Relaxed structures: SrZrSe3

In SrZrSe3, every Sr atom was replaced by Ca or Pb. Each began in the structure of SrZrSe3, and the atoms and the lattice relaxed within its symmetry.

SrZrSe3 (Pnma), relaxed in r2SCAN (VASP):
{"group": "Pnma", "cell": {"a": 9.034, "b": 3.99, "c": 14.574}, "sites": [["Se", "4c", 0.016, 0.75, 0.3931], ["Se", "4c", 0.1615, 0.75, 0.9853], ["Se", "4c", 0.2092, 0.25, 0.2176], ["Sr", "4c", 0.0602, 0.25, 0.821], ["Zr", "4c", 0.1715, 0.75, 0.5563]]}

SrZrSe3 (Pnma), relaxed in PBEsol (VASP):
{"group": "Pnma", "cell": {"a": 8.767, "b": 3.935, "c": 14.452}, "sites": [["Se", "4c", 0.0268, 0.75, 0.39], ["Se", "4c", 0.1592, 0.75, 0.9888], ["Se", "4c", 0.2073, 0.25, 0.2194], ["Sr", "4c", 0.0653, 0.25, 0.8228], ["Zr", "4c", 0.1673, 0.75, 0.5577]]}

CaZrSe3 (Pnma), relaxed in r2SCAN (VASP):
{"group": "Pnma", "cell": {"a": 8.827, "b": 3.885, "c": 14.637}, "sites": [["Ca", "4c", 0.0997, 0.25, 0.7982], ["Se", "4c", 0.0043, 0.25, 0.6044], ["Se", "4c", 0.1599, 0.75, 0.9563], ["Se", "4c", 0.176, 0.25, 0.2055], ["Zr", "4c", 0.1936, 0.75, 0.545]]}

CaZrSe3 (Pnma), relaxed in PBEsol (VASP):
{"group": "Pnma", "cell": {"a": 8.622, "b": 3.839, "c": 14.462}, "sites": [["Ca", "4c", 0.1016, 0.25, 0.8005], ["Se", "4c", 0.0008, 0.75, 0.3935], ["Se", "4c", 0.1556, 0.75, 0.9582], ["Se", "4c", 0.1751, 0.25, 0.2087], ["Zr", "4c", 0.1921, 0.75, 0.5466]]}

PbZrSe3 (Pnma), relaxed in PBEsol (VASP):
{"group": "Pnma", "cell": {"a": 9.428, "b": 3.886, "c": 14.362}, "sites": [["Pb", "4c", 0.0283, 0.75, 0.1666], ["Se", "4c", 0.0128, 0.75, 0.3901], ["Se", "4c", 0.1679, 0.75, 0.9829], ["Se", "4c", 0.2325, 0.25, 0.2194], ["Zr", "4c", 0.163, 0.75, 0.549]]}

CaZrSe3 (Pnma), held on the lattice of SrZrSe3, relaxed in r2SCAN (VASP):
{"group": "Pnma", "cell": {"a": 9.036, "b": 3.99, "c": 14.569}, "sites": [["Ca", "4c", 0.0904, 0.25, 0.7993], ["Se", "4c", 0.0082, 0.25, 0.6031], ["Se", "4c", 0.1633, 0.75, 0.9573], ["Se", "4c", 0.1818, 0.25, 0.2055], ["Zr", "4c", 0.1919, 0.75, 0.5442]]}

CaZrSe3 (Pnma), held on the lattice of SrZrSe3, relaxed in PBEsol (VASP):
{"group": "Pnma", "cell": {"a": 8.767, "b": 3.935, "c": 14.452}, "sites": [["Ca", "4c", 0.0961, 0.25, 0.8003], ["Se", "4c", 0.0036, 0.25, 0.6047], ["Se", "4c", 0.159, 0.75, 0.9583], ["Se", "4c", 0.1791, 0.25, 0.2085], ["Zr", "4c", 0.1922, 0.75, 0.5456]]}
